Relaxed structures: SiO2

Biaxial strain was applied to SiO2 in the (001) plane. Positive strain is tensile. The atoms and the rest of the lattice relaxed, so that the only stress is the imposed one.

SiO2 (P41212), -1.5% biaxial strain in the (001) plane, relaxed in PBEsol (VASP):
{"group": "P4_12_12", "cell": {"a": 4.97, "c": 6.998}, "sites": [["O", "8b", 0.1118, 0.2379, 0.8181], ["Si", "4a", 0.1971, 0.8029, 0.25]]}

SiO2 (P41212), -0.75% biaxial strain in the (001) plane, relaxed in PBEsol (VASP):
{"group": "P4_12_12", "cell": {"a": 5.008, "c": 7.017}, "sites": [["O", "8b", 0.1055, 0.239, 0.8206], ["Si", "4a", 0.2001, 0.7999, 0.25]]}

SiO2 (P41212), +0.75% biaxial strain in the (001) plane, relaxed in PBEsol (VASP):
{"group": "P4_12_12", "cell": {"a": 5.084, "c": 7.055}, "sites": [["O", "8b", 0.0922, 0.2413, 0.8262], ["Si", "4a", 0.2063, 0.7937, 0.25]]}

SiO2 (P41212), +1.5% biaxial strain in the (001) plane, relaxed in PBEsol (VASP):
{"group": "P4_12_12", "cell": {"a": 5.122, "c": 7.079}, "sites": [["O", "8b", 0.0848, 0.2425, 0.8295], ["Si", "4a", 0.2099, 0.7901, 0.25]]}

SiO2 (P41212), +1.5% biaxial strain in the (001) plane, relaxed in r2SCAN (our DFT code):
{"group": "P4_12_12", "cell": {"a": 5.058, "c": 6.963}, "sites": [["O", "8b", 0.0955, 0.2406, 0.8244], ["Si", "4a", 0.2042, 0.7958, 0.25]]}

SiO2 (P41212), +1.5% biaxial strain in the (001) plane, other dimensions held, relaxed in PBEsol (VASP):
{"group": "P4_12_12", "cell": {"a": 5.122, "c": 7.036}, "sites": [["O", "8b", 0.0869, 0.2421, 0.828], ["Si", "4a", 0.2087, 0.7913, 0.25]]}
